Pt2Li3AgH4 (C2)

Pt2Li3AgH4 was derived from PtAg2H2 (Immm; itself made from Li2PtH2 by substitution) by replacing 75% of the Ag by Li in an ordered pattern.

GPAW relaxed the cell in PBEsol, with GPAW's PBE PAW data sets, plane waves to 500 eV, Gaussian smearing of 0.1 eV.

Computing times, on virtual CPUs of a shared server
Method | k-points | One run
PBEsol (GPAW) | 7×7×7 | 2.8 min on 2 CPUs
SCAN (VASP) | 7×7×7 | not given
One run is the wall time to compute the 10-atom cell from scratch, at fixed geometry with those k-points, plus any analysis of its bands, orbitals and charges, which differs between methods.

The cell's proportions changed by 23% as it relaxed. The density of states is a broadened average over interpolated bands, and can be 20% or more from the value at the Fermi level itself.

The crystal is monoclinic, C2 (No. 5), with a = 4.385 Å, b = 10.573 Å, c = 4.385 Å, β = 94.0°. Its sites are H 2a (0, 0.8457, 0), 2b (0, 0.3425, 1/2), 2b (0, 0.6609, 1/2), 2a (0, 0.1625, 0); Li 2a (0, 0.6433, 0), 2b (0, 0.1410, 1/2), 2a (0, 0.3614, 0); Ag 2b (0, 0.8368, 1/2); Pt 2a (0, 0.0045, 0), 2b (0, 0.5013, 1/2).

Local-orbital LDA in the program SIESTA and the machine-learned potential PET-OMat-S relax the crystal into a higher symmetry, or very nearly so.

Property | PBEsol
Formation energy (eV/atom) | −0.348
Volume per atom (Å³) | 10.14
Density of states within 0.4 eV of E_F (states/eV per atom) | 0.12

It has no band gap in PBEsol.